Relaxed structures: Ta5Nb2MoC8

In Ta5Nb2MoC8, one Ta atom in 10 (site 1 of 4) was replaced by Sc, Ti or Bi. All runs used one cell of 32 atoms, in which the atoms and the lattice relaxed.

Ta5Nb2MoC8 (C2/m), relaxed in r2SCAN:
{"group": "C2/m", "cell": {"a": 10.905, "b": 6.304, "c": 6.301, "beta": 125.23}, "sites": [["C", "4i", 0.2489, 0, 0.7517], ["C", "4i", 0.2499, 0.5, 0.7531], ["C", "8j", 0.0014, 0.2486, 0.75], ["Mo", "2b", 0, 0.5, 0], ["Nb", "4f", 0.25, 0.25, 0.5], ["Ta", "2a", 0, 0, 0], ["Ta", "2c", 0, 0, 0.5], ["Ta", "2d", 0, 0.5, 0.5], ["Ta", "4e", 0.25, 0.25, 0]]}

Ta5Nb2MoC8 (C2/m), relaxed in PBEsol:
{"group": "C2/m", "cell": {"a": 10.844, "b": 6.266, "c": 6.264, "beta": 125.23}, "sites": [["C", "4i", 0.2497, 0, 0.7518], ["C", "4i", 0.2499, 0.5, 0.7524], ["C", "8j", 0.0011, 0.2495, 0.7506], ["Mo", "2b", 0, 0.5, 0], ["Nb", "4f", 0.25, 0.25, 0.5], ["Ta", "2a", 0, 0, 0], ["Ta", "2c", 0, 0, 0.5], ["Ta", "2d", 0, 0.5, 0.5], ["Ta", "4e", 0.25, 0.25, 0]]}

Ta5Nb2MoC8 (C2/m), relaxed in r2SCAN+D3(BJ):
{"group": "C2/m", "cell": {"a": 10.869, "b": 6.283, "c": 6.28, "beta": 125.23}, "sites": [["C", "4i", 0.249, 0, 0.7517], ["C", "4i", 0.2499, 0.5, 0.753], ["C", "8j", 0.0014, 0.2487, 0.7501], ["Mo", "2b", 0, 0.5, 0], ["Nb", "4f", 0.25, 0.25, 0.5], ["Ta", "2a", 0, 0, 0], ["Ta", "2c", 0, 0, 0.5], ["Ta", "2d", 0, 0.5, 0.5], ["Ta", "4e", 0.25, 0.25, 0]]}

Sc substituting for Ta (site 1 of 4) in Ta5Nb2MoC8 (C2/m), 1 in 10, relaxed in r2SCAN:
{"group": "C2/m", "cell": {"a": 10.929, "b": 6.308, "c": 10.926, "beta": 109.43}, "sites": [["C", "4i", 0.1231, 0.5, 0.3741], ["C", "4i", 0.1241, 0.5, 0.8729], ["C", "4i", 0.1244, 0, 0.3733], ["C", "4i", 0.1254, 0, 0.8714], ["C", "8j", 0.1248, 0.2526, 0.6261], ["C", "8j", 0.1268, 0.2527, 0.1283], ["Mo", "2b", 0, 0.5, 0], ["Mo", "2c", 0, 0, 0.5], ["Nb", "4e", 0.25, 0.25, 0], ["Nb", "4f", 0.25, 0.25, 0.5], ["Sc", "2a", 0, 0, 0], ["Ta", "2d", 0, 0.5, 0.5], ["Ta", "4i", 0.2475, 0, 0.2477], ["Ta", "4i", 0.2488, 0, 0.7466], ["Ta", "8j", 0.0002, 0.2491, 0.7502]]}

Sc substituting for Ta (site 1 of 4) in Ta5Nb2MoC8 (C2/m), 1 in 10, relaxed in PBEsol:
{"group": "C2/m", "cell": {"a": 10.864, "b": 6.27, "c": 10.857, "beta": 109.46}, "sites": [["C", "4i", 0.1235, 0.5, 0.3744], ["C", "4i", 0.1241, 0.5, 0.8736], ["C", "4i", 0.1242, 0, 0.3739], ["C", "4i", 0.1254, 0, 0.8721], ["C", "8j", 0.1246, 0.2516, 0.6256], ["C", "8j", 0.1262, 0.2529, 0.1274], ["Mo", "2b", 0, 0.5, 0], ["Mo", "2c", 0, 0, 0.5], ["Nb", "4e", 0.25, 0.25, 0], ["Nb", "4f", 0.25, 0.25, 0.5], ["Sc", "2a", 0, 0, 0], ["Ta", "2d", 0, 0.5, 0.5], ["Ta", "4i", 0.2479, 0, 0.2481], ["Ta", "4i", 0.249, 0, 0.7471], ["Ta", "8j", 0.0001, 0.2492, 0.7503]]}

Sc substituting for Ta (site 1 of 4) in Ta5Nb2MoC8 (C2/m), 1 in 10, relaxed in r2SCAN+D3(BJ):
{"group": "C2/m", "cell": {"a": 10.893, "b": 6.287, "c": 10.889, "beta": 109.43}, "sites": [["C", "4i", 0.1231, 0.5, 0.3741], ["C", "4i", 0.1241, 0.5, 0.873], ["C", "4i", 0.1244, 0, 0.3733], ["C", "4i", 0.1254, 0, 0.8715], ["C", "8j", 0.1248, 0.2525, 0.6261], ["C", "8j", 0.1267, 0.2527, 0.1281], ["Mo", "2b", 0, 0.5, 0], ["Mo", "2c", 0, 0, 0.5], ["Nb", "4e", 0.25, 0.25, 0], ["Nb", "4f", 0.25, 0.25, 0.5], ["Sc", "2a", 0, 0, 0], ["Ta", "2d", 0, 0.5, 0.5], ["Ta", "4i", 0.2475, 0, 0.2478], ["Ta", "4i", 0.2488, 0, 0.7467], ["Ta", "8j", 0.0002, 0.2491, 0.7503]]}

Ti substituting for Ta (site 1 of 4) in Ta5Nb2MoC8 (C2/m), 1 in 10, relaxed in r2SCAN:
{"group": "C2/m", "cell": {"a": 10.895, "b": 6.295, "c": 10.884, "beta": 109.44}, "sites": [["C", "4i", 0.1231, 0, 0.8746], ["C", "4i", 0.1232, 0.5, 0.3731], ["C", "4i", 0.1241, 0, 0.3729], ["C", "4i", 0.1243, 0.5, 0.8732], ["C", "8j", 0.124, 0.248, 0.1251], ["C", "8j", 0.1252, 0.2518, 0.6269], ["Mo", "2b", 0, 0.5, 0], ["Mo", "2c", 0, 0, 0.5], ["Nb", "4e", 0.25, 0.25, 0], ["Nb", "4f", 0.25, 0.25, 0.5], ["Ta", "2d", 0, 0.5, 0.5], ["Ta", "4i", 0.2473, 0, 0.2475], ["Ta", "4i", 0.2495, 0, 0.749], ["Ta", "8j", 0.0003, 0.2487, 0.7514], ["Ti", "2a", 0, 0, 0]]}

Ti substituting for Ta (site 1 of 4) in Ta5Nb2MoC8 (C2/m), 1 in 10, relaxed in PBEsol:
{"group": "C2/m", "cell": {"a": 10.832, "b": 6.257, "c": 10.819, "beta": 109.46}, "sites": [["C", "4i", 0.1232, 0, 0.8752], ["C", "4i", 0.1236, 0.5, 0.3734], ["C", "4i", 0.124, 0, 0.3736], ["C", "4i", 0.1242, 0.5, 0.8739], ["C", "8j", 0.1235, 0.2483, 0.1242], ["C", "8j", 0.125, 0.2508, 0.6264], ["Mo", "2b", 0, 0.5, 0], ["Mo", "2c", 0, 0, 0.5], ["Nb", "4e", 0.25, 0.25, 0], ["Nb", "4f", 0.25, 0.25, 0.5], ["Ta", "2d", 0, 0.5, 0.5], ["Ta", "4i", 0.2477, 0, 0.2478], ["Ta", "4i", 0.2498, 0, 0.7496], ["Ta", "8j", 0.0002, 0.2488, 0.7514], ["Ti", "2a", 0, 0, 0]]}

Ti substituting for Ta (site 1 of 4) in Ta5Nb2MoC8 (C2/m), 1 in 10, relaxed in r2SCAN+D3(BJ):
{"group": "C2/m", "cell": {"a": 10.86, "b": 6.274, "c": 10.846, "beta": 109.44}, "sites": [["C", "4i", 0.1231, 0, 0.8747], ["C", "4i", 0.1233, 0.5, 0.3731], ["C", "4i", 0.1241, 0, 0.373], ["C", "4i", 0.1243, 0.5, 0.8733], ["C", "8j", 0.1239, 0.248, 0.1249], ["C", "8j", 0.1252, 0.2517, 0.6269], ["Mo", "2b", 0, 0.5, 0], ["Mo", "2c", 0, 0, 0.5], ["Nb", "4e", 0.25, 0.25, 0], ["Nb", "4f", 0.25, 0.25, 0.5], ["Ta", "2d", 0, 0.5, 0.5], ["Ta", "4i", 0.2473, 0, 0.2476], ["Ta", "4i", 0.2496, 0, 0.7491], ["Ta", "8j", 0.0003, 0.2487, 0.7514], ["Ti", "2a", 0, 0, 0]]}

Bi substituting for Ta (site 1 of 4) in Ta5Nb2MoC8 (C2/m), 1 in 10, relaxed in r2SCAN:
{"group": "C2/m", "cell": {"a": 11.03, "b": 6.36, "c": 11.003, "beta": 109.45}, "sites": [["Bi", "2a", 0, 0, 0], ["C", "4i", 0.1231, 0.5, 0.8724], ["C", "4i", 0.1236, 0.5, 0.3757], ["C", "4i", 0.1249, 0, 0.3733], ["C", "4i", 0.1282, 0, 0.8659], ["C", "8j", 0.1238, 0.2523, 0.6241], ["C", "8j", 0.1313, 0.258, 0.134], ["Mo", "2b", 0, 0.5, 0], ["Mo", "2c", 0, 0, 0.5], ["Nb", "4e", 0.25, 0.25, 0], ["Nb", "4f", 0.25, 0.25, 0.5], ["Ta", "2d", 0, 0.5, 0.5], ["Ta", "4i", 0.2466, 0.5, 0.7472], ["Ta", "4i", 0.2472, 0, 0.7412], ["Ta", "8j", 0.0003, 0.2527, 0.2547]]}

Bi substituting for Ta (site 1 of 4) in Ta5Nb2MoC8 (C2/m), 1 in 10, relaxed in PBEsol:
{"group": "C2/m", "cell": {"a": 10.964, "b": 6.324, "c": 10.934, "beta": 109.49}, "sites": [["Bi", "2a", 0, 0, 0], ["C", "4i", 0.1233, 0.5, 0.8733], ["C", "4i", 0.124, 0.5, 0.3762], ["C", "4i", 0.1247, 0, 0.3739], ["C", "4i", 0.1284, 0, 0.8663], ["C", "8j", 0.1236, 0.2513, 0.6234], ["C", "8j", 0.1305, 0.2589, 0.1331], ["Mo", "2b", 0, 0.5, 0], ["Mo", "2c", 0, 0, 0.5], ["Nb", "4e", 0.25, 0.25, 0], ["Nb", "4f", 0.25, 0.25, 0.5], ["Ta", "2d", 0, 0.5, 0.5], ["Ta", "4i", 0.2465, 0.5, 0.7469], ["Ta", "4i", 0.2473, 0, 0.7413], ["Ta", "8j", 0.0001, 0.253, 0.2544]]}

Bi substituting for Ta (site 1 of 4) in Ta5Nb2MoC8 (C2/m), 1 in 10, relaxed in r2SCAN+D3(BJ):
{"group": "C2/m", "cell": {"a": 10.993, "b": 6.339, "c": 10.965, "beta": 109.45}, "sites": [["Bi", "2a", 0, 0, 0], ["C", "4i", 0.1231, 0.5, 0.8725], ["C", "4i", 0.1236, 0.5, 0.3758], ["C", "4i", 0.1249, 0, 0.3733], ["C", "4i", 0.1281, 0, 0.866], ["C", "8j", 0.1238, 0.2522, 0.624], ["C", "8j", 0.131, 0.2579, 0.1337], ["Mo", "2b", 0, 0.5, 0], ["Mo", "2c", 0, 0, 0.5], ["Nb", "4e", 0.25, 0.25, 0], ["Nb", "4f", 0.25, 0.25, 0.5], ["Ta", "2d", 0, 0.5, 0.5], ["Ta", "4i", 0.2466, 0.5, 0.7472], ["Ta", "4i", 0.2472, 0, 0.7413], ["Ta", "8j", 0.0002, 0.2527, 0.2546]]}
